Relaxed structures: TaVO5

In TaVO5, a fraction x of the V atoms was replaced by Nb. Every composition used one cell of 14 atoms with 2 of these sites, and the atoms and the lattice relaxed.

TaVO5 (P4/n), relaxed in r2SCAN (VASP):
{"group": "P4/n", "origin": 2, "cell": {"a": 6.81, "c": 3.988}, "sites": [["O", "2c", 0.25, 0.25, 0.2545], ["O", "8g", 0.0411, 0.7458, 0.2376], ["Ta", "2c", 0.25, 0.25, 0.7129], ["V", "2a", 0.25, 0.75, 0]]}

TaVO5 (P4/n), relaxed in TPSS (VASP):
{"group": "P4/n", "origin": 2, "cell": {"a": 6.884, "c": 4.008}, "sites": [["O", "2c", 0.25, 0.25, 0.2577], ["O", "8g", 0.0398, 0.7465, 0.2355], ["Ta", "2c", 0.25, 0.25, 0.7171], ["V", "2a", 0.25, 0.75, 0]]}

TaVO5 (P4/n), relaxed in TM (VASP) (doubtful: this method may have relaxed the cell to another structure than the given one):
{"group": "P4/n", "origin": 2, "cell": {"a": 6.661, "c": 4.007}, "sites": [["O", "2c", 0.25, 0.25, 0.2468], ["O", "8g", 0.0431, 0.694, 0.2399], ["Ta", "2c", 0.25, 0.25, 0.7007], ["V", "2a", 0.25, 0.75, 0]]}

TaVO5 (P4/n), relaxed in HSE06 (VASP):
{"group": "P4/n", "origin": 2, "cell": {"a": 6.793, "c": 3.992}, "sites": [["O", "2c", 0.25, 0.25, 0.261], ["O", "8g", 0.0413, 0.7479, 0.2331], ["Ta", "2c", 0.25, 0.25, 0.7154], ["V", "2a", 0.25, 0.75, 0]]}

Ta2NbVO10 (P-4m2), relaxed in PBEsol (VASP):
{"group": "P-4m2", "cell": {"a": 6.939, "c": 3.957}, "sites": [["Nb", "1b", 0.5, 0.5, 0], ["O", "2g", 0, 0.5, 0.2434], ["O", "4j", 0, 0.2105, 0.7682], ["O", "4k", 0.2825, 0.5, 0.7384], ["Ta", "2g", 0, 0.5, 0.7104], ["V", "1a", 0, 0, 0]]}

Ta2NbVO10 (P-4m2), relaxed in TPSS (VASP):
{"group": "P-4m2", "cell": {"a": 7.005, "c": 4.001}, "sites": [["Nb", "1b", 0.5, 0.5, 0], ["O", "2g", 0, 0.5, 0.2488], ["O", "4j", 0, 0.2113, 0.7702], ["O", "4k", 0.2818, 0.5, 0.743], ["Ta", "2g", 0, 0.5, 0.7103], ["V", "1a", 0, 0, 0]]}

Ta2NbVO10 (P-4m2), relaxed in TM (VASP):
{"group": "P-4m2", "cell": {"a": 6.927, "c": 4.004}, "sites": [["Nb", "1b", 0.5, 0.5, 0], ["O", "2g", 0, 0.5, 0.2392], ["O", "4j", 0, 0.2098, 0.7642], ["O", "4k", 0.2832, 0.5, 0.7363], ["Ta", "2g", 0, 0.5, 0.6959], ["V", "1a", 0, 0, 0]]}

Ta2NbVO10 (P-4m2), relaxed in HSE06 (VASP):
{"group": "P-4m2", "cell": {"a": 6.922, "c": 3.985}, "sites": [["Nb", "1b", 0.5, 0.5, 0], ["O", "2g", 0, 0.5, 0.2514], ["O", "4j", 0, 0.2097, 0.7725], ["O", "4k", 0.2822, 0.5, 0.7442], ["Ta", "2g", 0, 0.5, 0.7082], ["V", "1a", 0, 0, 0]]}

TaNbO5 (P4/nmm), relaxed in r2SCAN (VASP):
{"group": "P4/nmm", "origin": 2, "cell": {"a": 7.058, "c": 3.975}, "sites": [["Nb", "2a", 0.25, 0.75, 0], ["O", "2c", 0.25, 0.25, 0.2362], ["O", "8i", 0.0311, 0.75, 0.2538], ["Ta", "2c", 0.25, 0.25, 0.6977]]}

TaNbO5 (P4/nmm), relaxed in TM (VASP):
{"group": "P4/nmm", "origin": 2, "cell": {"a": 7.045, "c": 3.998}, "sites": [["Nb", "2a", 0.25, 0.75, 0], ["O", "2c", 0.25, 0.25, 0.2308], ["O", "8i", 0.0317, 0.75, 0.2571], ["Ta", "2c", 0.25, 0.25, 0.6879]]}

TaNbO5 (P4/nmm), relaxed in HSE06 (VASP):
{"group": "P4/nmm", "origin": 2, "cell": {"a": 7.044, "c": 3.982}, "sites": [["Nb", "2a", 0.25, 0.75, 0], ["O", "2c", 0.25, 0.25, 0.243], ["O", "8i", 0.0309, 0.75, 0.2489], ["Ta", "2c", 0.25, 0.25, 0.7]]}
